Tetragonal TiVNi2Si4 from first principles

The starting structure is that of TiSi (Pmm2), with 1/2 of the Ti replaced by Ni and 1/4 of the Ti replaced by V in one ordered arrangement.

The geometry is from PBEsol (our DFT code, 420 eV cutoff) under symmetry constraints. Values from the hybrid HSE06 (our DFT code) and the machine-learned potential PET-OMat-S follow a separate relaxation.

Computing times, on virtual CPUs of a shared AMD EPYC server
Method | k-points | One run
PBEsol (our DFT code) | 10×6×10 | 93 s on 1 CPU
r2SCAN (our DFT code) | 10×6×10 | 80 s on 1 CPU
TASK (VASP) | 10×6×10 | not given
HSE06 (our DFT code) | 8×5×8 | 2.5 min on 8 CPUs
PET-OMat-S | n/a | under 1 s on 1 CPU
PBEsol+DMFT (w2dynamics) | 12×12×6 | not given
One run is the wall time to compute the 8-atom cell from scratch, at fixed geometry with those k-points, plus any analysis of its bands, orbitals and charges, which differs between methods. DMFT's k-points and times are for primitive cells, which can have fewer atoms, and one run covers its bands and all the iterations of its loop.

PBEsol: This metal's shear constants change too much with the k-mesh or smearing to give. HSE06 tends to make a metal's bands too wide and its moments too large, so a GGA is often nearer to measurement. The density of states is a broadened average over interpolated bands, and can be 20% or more from the value at the Fermi level itself. The spins were started parallel, and another order may lie lower.

The crystal is tetragonal (P4/mmm). Its primitive cell in POSCAR format:
TiVNi2Si4
1.0
3.7883 0 0
0 6.7284 0
0 0 3.7882
Si Ti V Ni
4 1 1 2
Direct
0 0.7406 0.5508
0 0.2594 0.5508
0.5 0.2594 0.0508
0.5 0.7406 0.0508
0.5 0 0.5508
0.5 0.5 0.5508
0 0.5 0.0508
0 0 0.0508

Property | Method and value
Formation energy (eV/atom) | PBEsol gives −0.521, HSE06 gives −0.474, PET-OMat-S gives −0.434
Spin moment per atom (μB) | PBEsol gives 0.09, HSE06 gives 0.15
Volume per atom (Å³) | PBEsol gives 12.07, HSE06 gives 12.15, PET-OMat-S gives 12.42
Bulk modulus (GPa) | PBEsol gives 179, HSE06 gives 176, PET-OMat-S gives 153
Density of states at E_F (states/eV per atom) | PBEsol gives 0.63, HSE06 gives 0.34
Highest phonon at Γ (cm⁻¹) | PBEsol gives 407, HSE06 gives 412, PET-OMat-S gives 383

It has no band gap in PBEsol. It has none in HSE06 either. Dynamical mean-field theory (PBEsol+DMFT in w2dynamics; U = 8.5 eV and J = 0.93 eV on Ni d; U = 3.7 eV and J = 0.57 eV on Ti d; U = 4.9 eV and J = 0.64 eV on V d) describes the paramagnet at 600 K. Such results depend on U and J. The paramagnet is a metal whose quasiparticles are damped, so its mass enhancement is rough. It has a mass enhancement of 1.5 and no large unscreened d moment.

At 0 K, PBEsol finds no imaginary vibration at the zone centre, though PET-OMat-S finds it unstable, with imaginary vibration in a supercell of 64 atoms (down to 41i cm⁻¹).